Relaxed structures: Ba2LaNbO6

One point defect at a time was put into Ba2LaNbO6: O vacancy (site 3 of 3); Ba vacancy; Nb-on-La antisite. The perfect cell has 40 atoms. Its lattice was held, and the atoms relaxed.

Ba2LaNbO6 (P21/c), relaxed in r2SCAN:
{"group": "P2_1/c", "cell": {"a": 6.153, "b": 6.103, "c": 10.539, "beta": 125.1}, "sites": [["Ba", "4e", 0.2581, 0.5125, 0.2516], ["La", "2a", 0, 0, 0], ["Nb", "2d", 0.5, 0, 0.5], ["O", "4e", 0.203, 0.5084, 0.7735], ["O", "4e", 0.2971, 0.2147, 0.5382], ["O", "4e", 0.3295, 0.7465, 0.0391]]}

Ba2LaNbO6 (P21/c), relaxed in PBEsol:
{"group": "P2_1/c", "cell": {"a": 6.109, "b": 6.055, "c": 10.449, "beta": 125.06}, "sites": [["Ba", "4e", 0.2593, 0.5166, 0.2516], ["La", "2a", 0, 0, 0], ["Nb", "2d", 0.5, 0, 0.5], ["O", "4e", 0.1978, 0.5115, 0.7732], ["O", "4e", 0.2965, 0.2124, 0.541], ["O", "4e", 0.3356, 0.7495, 0.5424]]}

A neutral O vacancy (site 3 of 3) in Ba2LaNbO6 (P21/c), 40-atom cell, spin-polarized, relaxed in r2SCAN:
39
Lattice="6.1529 -6.1029 -0.0004 -6.1529 -6.1029 0.0004 6.0593 0 -8.6233" pbc="T T T"
La 6.055 -12.199 -8.615
Nb 9.136 -3.066 -8.608
O 1.668 -7.662 -8.311
O 7.66 -4.398 -8.318
O 1.503 -4.315 -8.302
O 3.356 -2.885 -6.724
O 3.383 -9.172 -6.638
Ba 2.98 -6.13 -6.465
Ba 6.07 -9.138 -6.393
Ba 9.136 -6.03 -6.435
Ba 6.143 -2.977 -6.441
O 5.71 -6.209 -6.3
O -0.502 -6.106 -6.257
O 1.412 -7.451 -4.668
O 7.42 -4.622 -4.66
O 7.587 -7.445 -4.58
O 1.27 -4.629 -4.62
La 3.035 -3.071 -4.358
La 3.016 -9.171 -4.255
Nb -0.045 -6.116 -4.297
Nb 6.118 -6.117 -4.319
O 4.64 -4.784 -4.079
O -1.36 -7.6 -3.992
O 4.797 -7.606 -4
O -1.511 -4.778 -3.94
O 6.531 -6.036 -2.364
O 0.415 -6.104 -2.344
Ba -0.119 -9.234 -2.177
Ba -3.069 -6.275 -2.158
Ba 3.123 -6.147 -2.178
Ba 0.002 -3.104 -2.191
O 2.681 -2.996 -1.965
O 2.52 -8.939 -1.898
O 4.546 -7.821 -0.385
O -1.596 -7.824 -0.286
O -1.753 -4.565 -0.334
O 4.377 -4.545 -0.306
La 0.011 -6.12 -0.008
Nb -3.027 -3.1 -0.043

A neutral O vacancy (site 3 of 3) in Ba2LaNbO6 (P21/c), 40-atom cell, spin-polarized, relaxed in PBEsol:
39
Lattice="6.1089 -6.0552 0.0048 -6.1089 -6.0552 -0.0048 6.0088 0 -8.5488" pbc="T T T"
La 6.005 -12.103 -8.541
Nb 9.063 -3.042 -8.527
O 7.554 -10.292 -8.222
O 1.677 -7.565 -8.219
O 7.565 -4.339 -8.223
O 3.359 -2.882 -6.669
O 3.37 -9.113 -6.571
Ba 2.95 -6.059 -6.403
Ba 9.058 -5.947 -6.373
Ba 6.104 -2.918 -6.377
Ba 6.018 -9.037 -6.329
O 5.638 -6.181 -6.248
O -0.527 -6.078 -6.213
O 1.433 -7.367 -4.645
O 7.569 -7.358 -4.559
O 1.232 -4.559 -4.606
O 7.336 -4.55 -4.641
Nb -0.048 -6.066 -4.261
Nb 6.074 -6.069 -4.277
La 3.015 -3.048 -4.326
La 2.99 -9.1 -4.209
O 4.576 -4.774 -4.017
O -1.319 -7.579 -3.936
O 4.792 -7.584 -3.94
O -1.535 -4.768 -3.896
O 0.432 -6.023 -2.318
O 6.515 -5.974 -2.333
Ba 3.103 -6.122 -2.157
Ba 0.003 -3.114 -2.179
Ba -0.124 -9.19 -2.148
Ba -3.041 -6.267 -2.148
O 2.639 -2.962 -1.952
O 2.47 -8.83 -1.878
O 4.535 -7.782 -0.404
O -1.773 -4.565 -0.366
O -1.555 -7.787 -0.301
O 4.318 -4.543 -0.316
Nb -3 -3.086 -0.053
La 0.011 -6.072 -0.004

A neutral Ba vacancy in Ba2LaNbO6 (P21/c), 40-atom cell, spin-polarized, relaxed in r2SCAN:
39
Lattice="6.1529 -6.1029 -0.0004 -6.1529 -6.1029 0.0004 6.0593 0 -8.6233" pbc="T T T"
O 1.543 -7.682 -8.578
O 8.047 -7.556 -8.48
La 6.026 -6.336 -8.457
O 1.768 -4.533 -8.511
O 7.428 -4.411 -8.461
O 2.997 -9.124 -6.741
O 3.371 -3.16 -6.678
Ba 2.825 -5.997 -6.547
Ba 9.264 -5.976 -6.504
Ba 6.111 -3.005 -6.477
O -0.259 -6.298 -6.244
O 5.58 -5.971 -6.17
O 7.683 -4.769 -4.593
O 7.727 -7.047 -4.463
La 3.23 -9.085 -4.407
O 1.299 -7.747 -4.379
O 1.542 -4.977 -4.414
La 2.896 -2.986 -4.38
Nb -0.045 -6.155 -4.28
Nb 5.97 -6.006 -4.255
O -1.48 -7.559 -4.057
O 4.788 -4.487 -4.058
O -1.412 -4.779 -4.043
O 4.811 -7.44 -3.815
Ba 0.021 -9.079 -2.322
O 0.236 -6.211 -2.267
O 6.442 -5.761 -2.318
Ba 2.915 -6.058 -2.164
Ba -3.13 -6.047 -2.194
O 2.903 -9.187 -1.99
Ba -0.071 -3.235 -2.015
O 2.591 -3.194 -2.038
O -1.731 -7.886 -0.44
O 4.085 -4.695 -0.165
O -1.618 -4.572 -0.218
O -1.422 -1.848 -0.171
Nb 3.002 -3.02 -0.076
La -0.042 -12.079 -0.013
Nb 3.108 -9.106 -0.004

A neutral Ba vacancy in Ba2LaNbO6 (P21/c), 40-atom cell, spin-polarized, relaxed in PBEsol:
39
Lattice="6.1089 -6.0552 0.0048 -6.1089 -6.0552 -0.0048 6.0088 0 -8.5488" pbc="T T T"
La 5.966 -12 -8.527
O 1.614 -7.552 -8.406
O 8.027 -7.458 -8.374
La 5.984 -6.266 -8.448
O 1.656 -4.428 -8.391
O 7.392 -4.343 -8.402
O 2.996 -9.166 -6.675
O 3.4 -3.167 -6.612
Ba 2.886 -5.91 -6.518
Ba 9.055 -5.883 -6.431
Ba 6.089 -3.003 -6.439
O -0.456 -6.273 -6.182
O 5.623 -5.856 -6.154
O 7.466 -4.495 -4.481
La 3.183 -9.019 -4.361
O 1.321 -7.583 -4.417
O 7.645 -7.116 -4.42
O 1.476 -4.898 -4.444
Nb -0.078 -6.094 -4.279
La 2.892 -2.984 -4.335
Nb 6.034 -5.997 -4.245
O 4.681 -4.534 -3.961
O -1.425 -7.543 -3.911
O -1.456 -4.759 -3.945
O 4.767 -7.37 -3.8
Ba 0.062 -9.081 -2.334
O 0.288 -6.126 -2.254
O 6.44 -5.755 -2.276
Ba 2.964 -6.026 -2.171
Ba -3.105 -6.028 -2.135
O 2.833 -9.096 -1.981
Ba -0.102 -3.223 -2.011
O 2.516 -3.177 -2.011
O -1.688 -7.84 -0.479
O -1.68 -4.596 -0.259
O 4.113 -4.652 -0.216
O -1.382 -1.852 -0.22
Nb 3.002 -3.023 -0.073
Nb -3.014 -2.998 -0.006

A neutral Nb-on-La antisite in Ba2LaNbO6 (P21/c), 40-atom cell, spin-polarized, relaxed in r2SCAN:
{"group": "P-1", "cell": {"a": 8.666, "b": 8.666, "c": 10.539, "alpha": 65.91, "beta": 65.91, "gamma": 89.53}, "sites": [["Ba", "2i", 0.1162, 0.1419, 0.7408], ["Ba", "2i", 0.1181, 0.6172, 0.7409], ["Ba", "2i", 0.3517, 0.8496, 0.2688], ["Ba", "2i", 0.3542, 0.3798, 0.2639], ["La", "1f", 0.5, 0, 0.5], ["La", "2i", 0.2526, 0.2479, 0.9998], ["Nb", "1b", 0, 0, 0.5], ["Nb", "1g", 0, 0.5, 0.5], ["Nb", "1h", 0.5, 0.5, 0.5], ["Nb", "2i", 0.2555, 0.7553, 0.9974], ["O", "2i", 0.0042, 0.7598, 0.4907], ["O", "2i", 0.0241, 0.7609, 0.0006], ["O", "2i", 0.099, 0.6015, 0.2719], ["O", "2i", 0.151, 0.1246, 0.2745], ["O", "2i", 0.2093, 0.9766, 0.5412], ["O", "2i", 0.2292, 0.9505, 0.0519], ["O", "2i", 0.238, 0.5217, 0.0074], ["O", "2i", 0.261, 0.5061, 0.489], ["O", "2i", 0.3723, 0.3492, 0.7272], ["O", "2i", 0.3919, 0.8871, 0.7816], ["O", "2i", 0.451, 0.7158, 0.0516], ["O", "2i", 0.4786, 0.7095, 0.5396]]}

A neutral Nb-on-La antisite in Ba2LaNbO6 (P21/c), 40-atom cell, spin-polarized, relaxed in PBEsol:
{"group": "P-1", "cell": {"a": 8.601, "b": 8.601, "c": 10.449, "alpha": 65.92, "beta": 65.92, "gamma": 89.49}, "sites": [["Ba", "2i", 0.115, 0.1407, 0.7422], ["Ba", "2i", 0.1186, 0.6175, 0.7403], ["Ba", "2i", 0.3509, 0.8483, 0.2699], ["Ba", "2i", 0.3524, 0.3784, 0.2661], ["La", "1f", 0.5, 0, 0.5], ["La", "2i", 0.2531, 0.2481, 0.9997], ["Nb", "1b", 0, 0, 0.5], ["Nb", "1g", 0, 0.5, 0.5], ["Nb", "1h", 0.5, 0.5, 0.5], ["Nb", "2i", 0.2556, 0.7554, 0.9981], ["O", "2i", 0.0037, 0.7578, 0.4911], ["O", "2i", 0.024, 0.7666, 0.9988], ["O", "2i", 0.098, 0.6018, 0.2713], ["O", "2i", 0.1561, 0.1246, 0.2743], ["O", "2i", 0.207, 0.9733, 0.547], ["O", "2i", 0.2292, 0.9497, 0.0558], ["O", "2i", 0.2332, 0.521, 0.0081], ["O", "2i", 0.2591, 0.5062, 0.4885], ["O", "2i", 0.3712, 0.3441, 0.7272], ["O", "2i", 0.3961, 0.8895, 0.7814], ["O", "2i", 0.4496, 0.7109, 0.056], ["O", "2i", 0.4756, 0.7077, 0.5455]]}
